Orthorhombic CsRb3F8 from first principles

CsRb3F8 was built from CsF2 (I4/mmm) by replacing 75% of the Cs by Rb in an ordered pattern.

How was it computed?
The DFT code relaxed the cell in r2SCAN, with the DFT code's soft PAW datasets, plane waves to 500 eV, Gaussian smearing of 0.1 eV. A copy was also relaxed with the hybrid HSE06 and PBEsol.

Computing times, on virtual CPUs of a shared AMD EPYC server
Method | k-points | One run
r2SCAN | 6×6×6 | 82 s on 1 CPU
PBEsol | 6×6×6 | 61 s on 1 CPU
r2SCAN+SOC | 6×6×6 | 88 s on 2 CPUs
HISS+SOC | 6×6×6 | 5.6 min on 16 CPUs
HSE06 | 6×6×6 | 70 s on 8 CPUs
One run is the wall time to compute the 12-atom cell from scratch, at fixed geometry with those k-points, plus any analysis of its bands, orbitals and charges, which differs between methods.

HSE06 tends to make a metal's bands too wide and its moments too large, so a GGA is often nearer to measurement. The density of states is a broadened average over interpolated bands, and can be 20% or more from the value at the Fermi level itself. A review of the runs doubts the density of states, as the average over energy may be far from the value at the Fermi level itself, and can even change the other way.

Where are the atoms?
data_CsRb3F8
_symmetry_space_group_name_H-M 'Immm'
_symmetry_Int_Tables_number 71
_cell_length_a 5.637
_cell_length_b 7.326
_cell_length_c 11.235
_cell_angle_alpha 90
_cell_angle_beta 90
_cell_angle_gamma 90
loop_
_atom_site_label
_atom_site_fract_x
_atom_site_fract_y
_atom_site_fract_z
F1 0 0.365 0.2411
F2 0 0.1355 0
F3 0 0.1365 0.5
Rb1 0 0 0.251
Rb2 0 0.5 0
Cs1 0.5 0 0

What is known of its stability?
At 0 K, PBEsol finds no imaginary vibration at the zone centre, though HSE06 finds it unstable, with imaginary vibration at the zone centre (down to 94i cm⁻¹). Its r2SCAN energy of mixing from CsF2 and RbF2 in the I4/mmm structure is +5 meV/atom.

What does the calculation predict?
Property | Method and value
Formation energy (eV/atom) | r2SCAN gives −1.833, HSE06 gives −1.489, PBEsol gives −1.731
Volume per atom (Å³) | r2SCAN gives 19.33, HSE06 gives 20.21, PBEsol gives 18.97
Bulk modulus (GPa) | r2SCAN gives 23, PBEsol gives 22
Density of states within 0.4 eV of E_F (states/eV per atom) | r2SCAN gives 0.80, HSE06 gives 0.73, PBEsol gives 0.73

It has no band gap in r2SCAN, and the states at the Fermi level are mainly F p. It has none in HISS+SOC or HSE06 either.